Relaxed structures from a DFT study of C on Zr's site in ZrO2 (Pca21)

They can include metastable forms and reference structures, such as a clean host or a free molecule. Learned potentials proposed many of the starting structures, and made any amorphous part.

A periodic cell (CO64Zr31), relaxed in r2SCAN:
96
Lattice="10.5722 0 0 5.2861 -10.1442 0 5.2861 0 -10.1948" pbc="T T T"
Zr 16.045 -3.866 -10.186
Zr 13.403 -1.148 -10.192
C 11.163 -7.777 -10.085
Zr 18.609 -6.274 -10.101
Zr 13.487 -6.144 -10.146
O 11.933 -0.212 -8.953
O 14.635 -9.969 -8.941
O 19.792 -10.001 -8.877
O 12.002 -5.27 -8.878
O 17.283 -5.274 -8.887
O 9.355 -4.873 -8.898
O 14.659 -4.919 -8.9
O 11.201 -7.852 -8.787
O 6.757 -0.252 -8.845
O 16.577 -7.95 -8.398
O 13.914 -7.297 -8.39
O 5.99 -2.89 -8.359
O 11.283 -2.899 -8.394
O 13.943 -2.262 -8.397
O 8.624 -7.223 -8.299
O 8.654 -2.208 -8.347
Zr 13.071 -9.041 -7.691
Zr 18.361 -9.008 -7.701
Zr 10.409 -1.205 -7.687
Zr 5.111 -1.11 -7.737
Zr 15.691 -6.3 -7.604
Zr 10.348 -6.164 -7.567
Zr 7.742 -3.853 -7.637
Zr 13.044 -3.871 -7.614
O 14.429 -9.961 -6.41
O 9.167 -9.936 -6.35
O 9.115 -4.891 -6.35
O 6.495 -0.166 -6.364
O 11.806 -0.199 -6.418
O 6.463 -5.265 -6.344
O 11.732 -5.222 -6.307
O 14.384 -4.922 -6.347
O 12.418 -7.89 -5.991
O 4.569 -2.197 -5.863
O 7.2 -7.961 -5.824
O 9.842 -7.274 -5.83
O 15.115 -7.289 -5.802
O 7.215 -2.891 -5.807
O 12.491 -2.873 -5.817
O 9.872 -2.185 -5.835
Zr 10.731 -8.976 -5.101
Zr 16.033 -8.992 -5.133
Zr 8.07 -6.299 -5.08
Zr 13.339 -6.281 -5.084
Zr 5.423 -3.865 -5.113
Zr 8.097 -1.194 -5.106
Zr 13.399 -1.195 -5.13
Zr 10.72 -3.839 -5.018
O 14.641 -9.958 -3.869
O 11.987 -0.189 -3.896
O 9.334 -9.974 -3.807
O 6.701 -5.271 -3.807
O 12.018 -5.26 -3.779
O 9.356 -4.932 -3.806
O 14.651 -4.891 -3.814
O 6.706 -0.202 -3.829
O 6.01 -7.977 -3.263
O 11.304 -7.935 -3.324
O 5.993 -2.893 -3.276
O 3.352 -2.223 -3.3
O 8.667 -2.246 -3.34
O 8.62 -7.296 -3.235
O 13.96 -7.279 -3.245
O 11.295 -2.897 -3.21
Zr 7.73 -9.07 -2.586
Zr 13.073 -9.004 -2.556
Zr 5.17 -6.246 -2.62
Zr 7.773 -3.871 -2.552
Zr 10.408 -6.276 -2.548
Zr 13.068 -3.908 -2.501
Zr 5.115 -1.205 -2.542
Zr 10.413 -1.131 -2.484
O 14.311 -10.107 -1.391
O 1.39 -0.352 -1.39
O 9.152 -9.912 -1.259
O 6.536 -5.32 -1.25
O 9.178 -4.842 -1.26
O 6.453 -0.171 -1.285
O 11.777 -5.304 -1.235
O 3.886 -5.061 -1.249
O 4.548 -2.234 -0.761
O 12.56 -7.962 -0.713
O 9.795 -7.279 -0.734
O 1.99 -2.974 -0.655
O 7.212 -2.893 -0.745
O 9.891 -2.2 -0.707
O 7.013 -7.96 -0.526
O 4.847 -7.385 -0.531
Zr 10.725 -8.982 -0.015
Zr 5.466 -3.889 -0.008
Zr 2.749 -1.15 -0.009

A periodic cell (CO64Zr31, charge +2), relaxed in r2SCAN:
96
Lattice="10.5722 0 0 5.2861 -10.1442 0 5.2861 0 -10.1948" pbc="T T T"
Zr 16.041 -8.979 -10.191
C 11.174 -7.772 -10.077
Zr 18.611 -6.295 -10.125
Zr 13.47 -6.146 -10.148
O 5.25 -0.088 -9.083
O 14.643 -9.985 -8.934
O 17.289 -5.323 -8.895
O 11.994 -5.216 -8.876
O 9.359 -4.882 -8.885
O 14.627 -4.874 -8.911
O 6.69 -0.265 -8.866
O 12.18 -0.07 -8.924
O 11.249 -7.799 -8.777
O 11.323 -2.787 -8.49
O 13.901 -7.253 -8.368
O 5.983 -2.998 -8.407
O 8.62 -2.189 -8.395
O 16.516 -7.923 -8.349
O 8.658 -7.29 -8.345
O 13.974 -2.114 -8.348
Zr 7.759 -3.878 -7.668
Zr 10.393 -1.199 -7.651
Zr 13.087 -8.944 -7.639
Zr 10.369 -6.157 -7.556
Zr 15.668 -6.239 -7.595
Zr 13.027 -3.814 -7.624
Zr 18.254 -8.856 -7.526
Zr 5.265 -1.382 -7.471
O 9.121 -9.991 -6.501
O 14.383 -9.917 -6.367
O 11.704 -0.145 -6.371
O 6.482 -5.246 -6.336
O 11.722 -5.169 -6.323
O 9.102 -4.882 -6.341
O 14.372 -4.874 -6.348
O 6.5 -0.094 -6.341
O 12.377 -7.819 -6.026
O 7.059 -2.749 -5.973
O 9.786 -7.291 -5.863
O 12.416 -2.811 -5.87
O 9.793 -2.202 -5.898
O 7.139 -7.936 -5.76
O 15.09 -7.251 -5.792
O 4.484 -2.228 -5.725
Zr 10.7 -8.951 -5.101
Zr 15.943 -8.963 -5.056
Zr 13.325 -6.245 -5.073
Zr 5.418 -3.91 -5.069
Zr 8.073 -1.186 -5.094
Zr 13.32 -1.155 -5.137
Zr 8.076 -6.263 -5.05
Zr 10.695 -3.817 -5.008
O 9.296 -9.952 -3.873
O 11.951 -0.173 -3.869
O 14.605 -9.979 -3.804
O 6.683 -5.274 -3.8
O 11.993 -5.245 -3.794
O 9.344 -4.945 -3.808
O 14.626 -4.895 -3.801
O 6.675 -0.208 -3.817
O 8.662 -2.285 -3.4
O 11.301 -7.949 -3.344
O 6.008 -2.899 -3.292
O 3.312 -2.187 -3.274
O 5.985 -7.982 -3.214
O 8.611 -7.304 -3.236
O 13.944 -7.304 -3.246
O 11.285 -2.882 -3.228
Zr 7.716 -9.07 -2.571
Zr 5.142 -6.259 -2.602
Zr 7.784 -3.894 -2.564
Zr 5.101 -1.196 -2.596
Zr 13.056 -9.031 -2.518
Zr 10.402 -6.304 -2.546
Zr 13.059 -3.897 -2.518
Zr 10.404 -1.143 -2.433
O 1.401 -0.38 -1.362
O 14.281 -10.138 -1.291
O 9.178 -9.921 -1.287
O 11.784 -5.33 -1.257
O 9.169 -4.891 -1.275
O 6.429 -0.228 -1.252
O 6.527 -5.335 -1.246
O 3.882 -5.066 -1.241
O 7.198 -2.923 -0.77
O 4.54 -2.269 -0.812
O 9.824 -2.304 -0.778
O 12.533 -7.96 -0.735
O 9.793 -7.297 -0.713
O 1.974 -2.994 -0.673
O 7.016 -7.977 -0.524
O 4.848 -7.392 -0.513
Zr 2.828 -1.212 -0.096
Zr 5.439 -3.928 -0.026
Zr 10.76 -3.922 -0.04
Zr 8.074 -1.286 -0.021

A periodic cell (CO64Zr31, charge +4), relaxed in r2SCAN:
96
Lattice="10.5722 0 0 5.2861 -10.1442 0 5.2861 0 -10.1948" pbc="T T T"
Zr 18.498 -6.264 -10.081
Zr 13.318 -6.053 -10.059
O 19.997 -9.648 -9.202
O 14.723 -10.021 -8.958
O 12.059 -0.159 -8.955
O 17.202 -5.227 -8.896
O 9.245 -4.843 -8.917
O 14.578 -4.828 -8.885
O 6.776 -0.171 -8.912
O 11.885 -5.289 -8.814
O 16.581 -7.869 -8.513
O 11.291 -2.866 -8.452
O 13.885 -7.26 -8.386
O 5.969 -2.856 -8.366
O 13.927 -2.062 -8.359
O 8.653 -7.203 -8.263
O 8.645 -2.17 -8.335
Zr 13.215 -9.107 -7.741
Zr 5.237 -1.099 -7.745
Zr 18.241 -8.874 -7.619
Zr 15.641 -6.261 -7.61
Zr 7.718 -3.823 -7.644
Zr 13.023 -3.805 -7.619
Zr 10.43 -1.246 -7.614
Zr 10.278 -6.096 -7.504
O 11.505 -7.913 -7.247
O 9.178 -9.898 -6.545
O 6.458 -5.239 -6.355
O 6.568 -0.206 -6.382
O 11.778 -0.13 -6.414
O 14.448 -9.954 -6.336
O 11.786 -5.191 -6.288
O 9.139 -4.811 -6.349
O 14.41 -4.821 -6.348
O 12.398 -7.853 -6.076
O 12.461 -2.811 -5.879
O 4.615 -2.119 -5.879
O 17.699 -7.918 -5.841
O 15.053 -7.268 -5.826
O 7.235 -2.893 -5.784
O 9.875 -2.16 -5.783
O 9.792 -7.156 -5.688
Zr 10.668 -8.963 -5.215
Zr 13.401 -1.157 -5.214
Zr 15.983 -8.971 -5.064
Zr 8.036 -6.242 -5.074
Zr 13.398 -6.107 -5.065
Zr 5.439 -3.819 -5.122
Zr 8.088 -1.205 -5.057
Zr 10.734 -3.825 -5.026
O 9.319 -9.947 -3.932
O 11.976 -0.209 -3.923
O 6.648 -0.149 -3.882
O 6.671 -5.277 -3.78
O 12.013 -5.207 -3.755
O 9.331 -4.854 -3.811
O 14.644 -4.871 -3.811
O 14.613 -9.963 -3.749
O 11.324 -7.896 -3.417
O 3.359 -2.221 -3.383
O 8.649 -7.266 -3.3
O 13.971 -7.294 -3.337
O 6.032 -2.904 -3.277
O 6.043 -7.991 -3.213
O 11.312 -2.868 -3.202
O 8.649 -2.187 -3.207
Zr 7.826 -9.063 -2.651
Zr 12.969 -8.925 -2.659
Zr 5.159 -6.274 -2.634
Zr 10.374 -6.233 -2.642
Zr 7.776 -3.887 -2.564
Zr 5.106 -1.225 -2.641
Zr 13.093 -3.867 -2.475
Zr 10.516 -1.148 -2.522
O 1.436 -0.261 -1.389
O 9.299 -10.041 -1.343
O 9.143 -4.9 -1.253
O 6.607 -0.312 -1.328
O 14.461 -9.768 -1.178
O 6.435 -5.421 -1.196
O 11.697 -5.327 -1.219
O 3.822 -5.198 -1.246
O 4.505 -2.357 -0.876
O 8.154 -7.885 -0.803
O 12.427 -7.944 -0.815
O 9.579 -7.468 -0.787
O 1.944 -2.956 -0.665
O 7.228 -3.047 -0.662
O 9.874 -2.101 -0.69
O 4.689 -7.846 -0.319
C 14.878 -9.031 -0.149
Zr 2.784 -1.157 -0.052
Zr 10.834 -9.139 -0.045
Zr 5.352 -3.958 -0.015
Zr 10.717 -3.87 -0.015
Zr 8.043 -1.347 -0.02

A periodic cell (CO64Zr31, charge -2), relaxed in r2SCAN:
96
Lattice="10.5722 0 0 5.2861 -10.1442 0 5.2861 0 -10.1948" pbc="T T T"
Zr 18.614 -6.236 -10.184
Zr 16.041 -3.851 -10.188
Zr 13.445 -6.149 -10.138
C 10.87 -7.363 -9.944
O 14.625 -9.961 -8.985
O 9.344 -4.884 -8.974
O 11.929 -0.218 -8.986
O 19.789 -9.993 -8.935
O 17.284 -5.274 -8.915
O 12.03 -5.224 -8.89
O 14.664 -4.92 -8.917
O 6.762 -0.252 -8.884
O 16.549 -7.981 -8.373
O 6.01 -2.895 -8.36
O 11.293 -2.891 -8.391
O 13.962 -2.255 -8.412
O 8.666 -2.215 -8.391
O 13.863 -7.254 -8.278
O 8.59 -7.226 -8.307
Zr 5.144 -1.077 -7.78
Zr 18.379 -9.019 -7.736
Zr 10.441 -6.389 -7.685
Zr 7.802 -3.894 -7.666
Zr 10.401 -1.195 -7.716
Zr 13.027 -9.035 -7.644
Zr 15.707 -6.294 -7.626
Zr 13.071 -3.876 -7.63
O 11.167 -8.245 -7.415
O 11.842 -0.228 -6.455
O 9.193 -9.962 -6.407
O 14.488 -9.974 -6.434
O 6.523 -5.289 -6.382
O 9.181 -4.916 -6.407
O 14.459 -4.892 -6.381
O 6.593 -0.337 -6.355
O 11.823 -5.345 -6.348
O 4.587 -2.199 -5.872
O 9.891 -2.22 -5.859
O 7.262 -8.003 -5.807
O 15.214 -7.231 -5.776
O 7.274 -2.957 -5.789
O 12.511 -2.926 -5.818
O 9.86 -7.172 -5.566
O 12.73 -8.114 -5.48
Zr 16.047 -8.996 -5.172
Zr 10.815 -8.925 -5.223
Zr 5.46 -3.869 -5.154
Zr 13.419 -1.203 -5.179
Zr 8.086 -6.278 -5.098
Zr 13.393 -6.263 -5.071
Zr 10.729 -3.931 -5.109
Zr 8.125 -1.209 -5.121
O 14.657 -9.954 -3.897
O 9.329 -9.939 -3.886
O 14.645 -4.87 -3.855
O 11.981 -0.211 -3.947
O 6.691 -5.256 -3.828
O 11.996 -5.273 -3.801
O 9.335 -4.895 -3.822
O 6.693 -0.224 -3.842
O 6.003 -7.984 -3.289
O 5.977 -2.885 -3.29
O 11.267 -2.895 -3.258
O 3.341 -2.183 -3.311
O 8.648 -2.219 -3.309
O 11.226 -7.984 -3.205
O 13.952 -7.212 -3.161
O 8.54 -7.228 -3.113
Zr 7.747 -9.078 -2.674
Zr 13.05 -8.974 -2.617
Zr 10.368 -6.284 -2.56
Zr 5.161 -6.239 -2.639
Zr 7.763 -3.863 -2.561
Zr 13.035 -3.874 -2.553
Zr 5.123 -1.165 -2.6
Zr 10.418 -1.12 -2.514
O 14.286 -10.102 -1.445
O 1.393 -0.281 -1.429
O 9.153 -9.873 -1.312
O 6.501 -5.279 -1.27
O 11.761 -5.29 -1.257
O 3.864 -4.96 -1.31
O 9.159 -4.83 -1.264
O 6.452 -0.172 -1.31
O 4.562 -2.183 -0.771
O 12.533 -7.961 -0.704
O 4.674 -7.306 -0.663
O 9.769 -7.265 -0.667
O 1.971 -2.936 -0.703
O 7.218 -2.881 -0.749
O 9.911 -2.173 -0.715
O 6.762 -7.766 -0.187
Zr 10.734 -8.978 -0.042
Zr 5.433 -3.863 -0.018
Zr 2.748 -1.115 -0.049
Zr 8.118 -1.133 -0.039

A periodic cell (CO64Zr31, charge -1, atomic moments summing to 0.7 μB), relaxed in r2SCAN:
96
Lattice="10.5722 0 0 5.2861 -10.1442 0 5.2861 0 -10.1948" pbc="T T T"
Zr 10.746 -3.883 -10.19
Zr 16.022 -3.895 -10.184
Zr 13.403 -1.146 -10.192
C 11.284 -7.665 -10.113
Zr 18.644 -6.279 -10.113
Zr 13.394 -6.202 -10.146
O 14.628 -9.969 -8.943
O 19.794 -10.004 -8.873
O 17.294 -5.29 -8.894
O 11.995 -5.218 -8.852
O 9.359 -4.877 -8.892
O 14.655 -4.928 -8.891
O 11.934 -0.213 -8.949
O 11.286 -7.796 -8.783
O 6.749 -0.266 -8.843
O 16.583 -7.953 -8.397
O 13.93 -7.306 -8.379
O 5.983 -2.903 -8.355
O 11.284 -2.872 -8.387
O 13.943 -2.26 -8.399
O 8.647 -7.239 -8.313
O 8.653 -2.213 -8.345
Zr 13.047 -9.033 -7.702
Zr 18.361 -9.009 -7.705
Zr 10.399 -1.194 -7.679
Zr 5.109 -1.118 -7.737
Zr 15.686 -6.298 -7.619
Zr 10.374 -6.196 -7.583
Zr 7.742 -3.864 -7.64
Zr 13.048 -3.871 -7.613
O 14.416 -9.954 -6.41
O 6.486 -0.17 -6.358
O 11.803 -0.196 -6.414
O 9.16 -9.939 -6.347
O 6.462 -5.264 -6.348
O 11.739 -5.231 -6.302
O 9.116 -4.89 -6.349
O 14.386 -4.921 -6.341
O 12.413 -7.892 -5.986
O 4.564 -2.199 -5.858
O 7.199 -7.955 -5.835
O 9.843 -7.273 -5.826
O 15.111 -7.285 -5.802
O 7.211 -2.889 -5.813
O 12.488 -2.873 -5.807
O 9.872 -2.182 -5.828
Zr 10.722 -8.977 -5.089
Zr 16.032 -8.986 -5.131
Zr 8.073 -6.295 -5.079
Zr 13.338 -6.277 -5.08
Zr 5.423 -3.869 -5.108
Zr 8.094 -1.195 -5.107
Zr 13.392 -1.194 -5.116
Zr 10.714 -3.852 -5.028
O 14.637 -9.954 -3.869
O 11.98 -0.184 -3.89
O 9.336 -9.979 -3.803
O 6.7 -5.273 -3.806
O 12.009 -5.262 -3.78
O 9.351 -4.928 -3.805
O 14.643 -4.886 -3.809
O 6.709 -0.201 -3.826
O 6.006 -7.969 -3.276
O 11.306 -7.939 -3.32
O 8.621 -7.306 -3.251
O 5.986 -2.888 -3.282
O 3.343 -2.22 -3.291
O 8.655 -2.243 -3.341
O 13.949 -7.277 -3.245
O 11.282 -2.902 -3.216
Zr 7.707 -9.061 -2.55
Zr 5.162 -6.248 -2.594
Zr 13.074 -9.001 -2.548
Zr 10.392 -6.283 -2.539
Zr 7.771 -3.879 -2.543
Zr 13.054 -3.909 -2.5
Zr 5.109 -1.2 -2.538
Zr 10.404 -1.143 -2.488
O 14.311 -10.116 -1.391
O 1.385 -0.4 -1.397
O 9.154 -9.93 -1.259
O 6.513 -5.274 -1.263
O 3.868 -5.027 -1.252
O 9.148 -4.864 -1.259
O 6.449 -0.165 -1.283
O 11.772 -5.306 -1.239
O 4.544 -2.231 -0.755
O 12.581 -7.967 -0.709
O 9.83 -7.286 -0.745
O 7.201 -2.874 -0.746
O 9.879 -2.222 -0.713
O 7.105 -8.041 -0.591
O 4.917 -7.312 -0.566
O 1.979 -2.987 -0.644
Zr 10.717 -8.972 -0.018
Zr 2.741 -1.162 -0.013

A periodic cell (CO64Zr31, charge +1, atomic moments summing to 0.9 μB), relaxed in r2SCAN:
96
Lattice="10.5722 0 0 5.2861 -10.1442 0 5.2861 0 -10.1948" pbc="T T T"
Zr 13.481 -6.133 -10.154
C 11.165 -7.785 -10.085
Zr 18.607 -6.28 -10.119
O 19.819 -10.076 -8.893
O 14.644 -9.974 -8.939
O 11.991 -5.268 -8.877
O 17.277 -5.288 -8.899
O 9.353 -4.891 -8.896
O 14.63 -4.863 -8.905
O 11.975 -0.183 -8.942
O 11.195 -7.88 -8.791
O 6.755 -0.266 -8.83
O 16.55 -7.941 -8.377
O 13.907 -7.274 -8.392
O 11.298 -2.879 -8.417
O 8.654 -2.213 -8.353
O 8.632 -7.258 -8.315
O 5.983 -2.926 -8.348
O 13.931 -2.124 -8.345
Zr 13.085 -9.024 -7.686
Zr 5.21 -1.187 -7.667
Zr 10.406 -1.202 -7.674
Zr 18.296 -8.952 -7.642
Zr 15.676 -6.269 -7.609
Zr 10.362 -6.174 -7.566
Zr 7.76 -3.873 -7.641
Zr 13.029 -3.853 -7.616
O 14.422 -9.951 -6.395
O 9.159 -9.939 -6.388
O 6.476 -5.265 -6.35
O 9.126 -4.895 -6.356
O 14.387 -4.901 -6.355
O 11.782 -0.186 -6.401
O 11.747 -5.194 -6.33
O 6.509 -0.159 -6.345
O 12.407 -7.869 -6.009
O 7.19 -7.96 -5.818
O 9.837 -7.271 -5.834
O 15.114 -7.272 -5.801
O 7.214 -2.883 -5.822
O 12.491 -2.857 -5.829
O 4.589 -2.186 -5.832
O 9.873 -2.184 -5.833
Zr 10.726 -8.968 -5.101
Zr 16.006 -8.988 -5.109
Zr 8.076 -6.289 -5.077
Zr 13.342 -6.27 -5.089
Zr 5.431 -3.877 -5.104
Zr 8.102 -1.197 -5.093
Zr 13.392 -1.177 -5.134
Zr 10.722 -3.836 -5.016
O 11.984 -0.188 -3.888
O 9.326 -9.965 -3.824
O 14.637 -9.964 -3.841
O 6.698 -5.277 -3.814
O 12.014 -5.257 -3.796
O 9.351 -4.93 -3.816
O 14.647 -4.892 -3.815
O 6.702 -0.2 -3.824
O 6.009 -7.979 -3.256
O 11.307 -7.942 -3.325
O 13.957 -7.283 -3.25
O 6.001 -2.899 -3.273
O 3.351 -2.218 -3.305
O 8.667 -2.243 -3.325
O 8.619 -7.297 -3.236
O 11.294 -2.898 -3.206
Zr 7.728 -9.074 -2.579
Zr 13.07 -9.002 -2.551
Zr 10.408 -6.279 -2.558
Zr 5.169 -6.249 -2.622
Zr 7.777 -3.887 -2.57
Zr 5.107 -1.205 -2.563
Zr 13.071 -3.907 -2.515
Zr 10.425 -1.135 -2.467
O 14.314 -10.098 -1.355
O 1.392 -0.354 -1.373
O 9.167 -9.914 -1.264
O 6.54 -5.327 -1.256
O 11.788 -5.312 -1.252
O 3.888 -5.064 -1.252
O 9.189 -4.848 -1.273
O 6.453 -0.195 -1.278
O 4.551 -2.241 -0.77
O 12.551 -7.97 -0.713
O 9.796 -7.274 -0.729
O 1.991 -2.977 -0.656
O 7.214 -2.927 -0.743
O 9.875 -2.213 -0.7
O 7.014 -7.955 -0.52
O 4.846 -7.395 -0.528
Zr 8.068 -1.194 -0.062
Zr 10.728 -8.977 -0.013
Zr 5.447 -3.912 -0.018
Zr 10.768 -3.883 -0.019
Zr 2.765 -1.155 -0.022

A periodic cell (CO64Zr31, charge +3, atomic moments summing to 0.9 μB), relaxed in r2SCAN:
96
Lattice="10.5722 0 0 5.2861 -10.1442 0 5.2861 0 -10.1948" pbc="T T T"
Zr 13.481 -6.128 -10.158
C 11.183 -7.784 -10.07
Zr 18.608 -6.29 -10.127
O 5.315 -0.131 -9.204
O 14.617 -9.967 -8.941
O 17.289 -5.308 -8.896
O 11.98 -5.231 -8.878
O 9.354 -4.875 -8.883
O 14.621 -4.864 -8.91
O 6.617 -0.363 -8.881
O 12.151 -0.072 -8.921
O 11.234 -7.864 -8.764
O 11.322 -2.783 -8.502
O 16.506 -7.911 -8.354
O 13.894 -7.228 -8.356
O 5.966 -3 -8.396
O 8.607 -2.165 -8.418
O 8.656 -7.295 -8.348
O 13.977 -2.1 -8.325
Zr 7.763 -3.868 -7.673
Zr 10.395 -1.19 -7.658
Zr 13.128 -8.902 -7.61
Zr 10.363 -6.152 -7.558
Zr 15.673 -6.221 -7.593
Zr 13.017 -3.814 -7.621
Zr 18.227 -8.845 -7.52
Zr 5.246 -1.462 -7.361
O 9.13 -10.006 -6.552
O 14.391 -9.907 -6.357
O 6.499 -0.068 -6.391
O 11.695 -0.139 -6.361
O 6.496 -5.233 -6.336
O 11.722 -5.164 -6.324
O 9.101 -4.875 -6.343
O 14.379 -4.857 -6.343
O 12.397 -7.809 -6.018
O 7.012 -2.699 -6.012
O 9.789 -7.29 -5.87
O 12.411 -2.802 -5.867
O 9.776 -2.207 -5.917
O 7.142 -7.935 -5.752
O 15.096 -7.237 -5.792
O 4.471 -2.23 -5.668
Zr 10.707 -8.937 -5.109
Zr 8.083 -6.262 -5.05
Zr 13.327 -6.226 -5.064
Zr 5.425 -3.936 -5.051
Zr 8.085 -1.184 -5.088
Zr 13.295 -1.14 -5.13
Zr 15.942 -8.946 -5.038
Zr 10.693 -3.811 -5.006
O 9.294 -9.94 -3.901
O 11.945 -0.168 -3.855
O 14.609 -9.978 -3.79
O 6.68 -5.278 -3.803
O 11.992 -5.231 -3.793
O 9.343 -4.943 -3.813
O 14.624 -4.89 -3.792
O 6.676 -0.2 -3.841
O 11.307 -7.943 -3.35
O 8.671 -2.281 -3.397
O 6.024 -2.896 -3.306
O 3.304 -2.167 -3.256
O 5.99 -7.984 -3.198
O 8.618 -7.295 -3.235
O 13.951 -7.302 -3.245
O 11.278 -2.875 -3.212
Zr 7.729 -9.058 -2.573
Zr 5.142 -6.263 -2.596
Zr 7.788 -3.897 -2.572
Zr 5.111 -1.187 -2.63
Zr 13.059 -9.028 -2.519
Zr 10.412 -6.297 -2.549
Zr 13.06 -3.889 -2.514
Zr 10.415 -1.134 -2.418
O 14.277 -10.133 -1.269
O 9.209 -9.912 -1.31
O 11.792 -5.33 -1.255
O 9.186 -4.861 -1.277
O 1.432 -0.379 -1.35
O 6.433 -0.232 -1.266
O 6.542 -5.342 -1.25
O 3.89 -5.067 -1.237
O 7.204 -2.94 -0.775
O 4.563 -2.275 -0.837
O 12.531 -7.96 -0.734
O 9.79 -7.283 -0.712
O 1.983 -2.996 -0.661
O 9.85 -2.244 -0.703
O 7.03 -7.981 -0.503
O 4.861 -7.392 -0.504
Zr 2.902 -1.237 -0.142
Zr 10.758 -8.969 -0.009
Zr 5.444 -3.947 -0.029
Zr 10.765 -3.922 -0.038
Zr 8.028 -1.297 -0.023

A periodic cell (CO64Zr31, charge +4), relaxed in r2SCAN:
96
Lattice="10.5722 0 0 5.2861 -10.1442 0 5.2861 0 -10.1948" pbc="T T T"
Zr 13.519 -6.174 -10.183
Zr 13.377 -1.253 -10.191
Zr 16.07 -8.938 -10.141
C 11.202 -7.814 -10.127
Zr 18.647 -6.301 -10.13
Zr 8.325 -1.417 -10.141
O 10.91 -10.024 -9.95
O 6.751 -0.229 -9.104
O 15.062 -0.09 -9.11
O 14.764 -10.043 -8.933
O 12.048 -5.269 -8.895
O 17.323 -5.291 -8.916
O 9.396 -4.894 -8.901
O 14.681 -4.912 -8.937
O 11.306 -7.816 -8.822
O 12.203 -0.115 -8.84
O 14.007 -7.316 -8.461
O 6.064 -2.92 -8.466
O 11.344 -2.837 -8.475
O 16.616 -7.904 -8.394
O 8.697 -7.289 -8.368
O 13.986 -2.225 -8.358
O 8.713 -2.21 -8.31
Zr 13.15 -8.961 -7.704
Zr 10.413 -6.195 -7.593
Zr 15.719 -6.246 -7.616
Zr 7.777 -3.92 -7.649
Zr 13.054 -3.868 -7.623
Zr 10.533 -1.201 -7.581
Zr 18.347 -8.86 -7.508
Zr 5.183 -1.411 -7.498
O 6.531 -0.139 -6.484
O 9.141 -10.029 -6.448
O 14.424 -9.925 -6.418
O 6.522 -5.249 -6.359
O 9.156 -4.885 -6.366
O 14.416 -4.909 -6.364
O 11.763 -5.208 -6.34
O 11.757 -0.14 -6.223
O 12.407 -7.85 -6.11
O 7.089 -2.794 -5.966
O 9.797 -7.326 -5.926
O 12.442 -2.805 -5.893
O 7.171 -7.924 -5.773
O 15.113 -7.286 -5.844
O 4.501 -2.232 -5.754
O 9.841 -2.185 -5.845
Zr 10.732 -8.978 -5.173
Zr 8.077 -1.172 -5.191
Zr 13.35 -6.284 -5.106
Zr 8.109 -6.236 -5.104
Zr 5.443 -3.916 -5.066
Zr 10.73 -3.851 -5.063
Zr 15.967 -8.921 -5.013
Zr 13.318 -1.18 -5.041
O 14.586 -9.994 -3.88
O 9.325 -9.921 -3.858
O 6.671 -0.232 -3.878
O 6.705 -5.279 -3.822
O 12.027 -5.271 -3.816
O 9.372 -4.93 -3.828
O 14.639 -4.916 -3.822
O 11.974 -0.232 -3.547
O 11.338 -7.927 -3.441
O 8.668 -2.287 -3.429
O 8.686 -7.266 -3.335
O 14 -7.343 -3.304
O 6.029 -2.907 -3.288
O 11.311 -2.919 -3.278
O 3.37 -2.234 -3.304
O 6.049 -7.956 -3.232
Zr 13.032 -9.021 -2.571
Zr 7.851 -8.895 -2.607
Zr 5.156 -6.255 -2.62
Zr 10.474 -6.276 -2.593
Zr 7.788 -3.924 -2.561
Zr 13.083 -3.927 -2.554
Zr 10.241 -1.279 -2.592
Zr 5.106 -1.212 -2.605
O 8.954 -0.044 -1.407
O 8.89 -10.103 -1.295
O 6.588 -5.371 -1.271
O 11.818 -5.289 -1.264
O 3.907 -5.067 -1.256
O 9.22 -4.914 -1.293
O 6.347 -0.177 -1.249
O 9.758 -7.409 -0.857
O 12.55 -7.943 -0.781
O 7.258 -2.943 -0.769
O 1.923 -2.842 -0.796
O 4.623 -2.34 -0.811
O 9.851 -2.277 -0.816
O 7.046 -8.032 -0.591
O 4.881 -7.395 -0.546
Zr 10.77 -3.902 -0.056
Zr 5.533 -3.986 -0.014
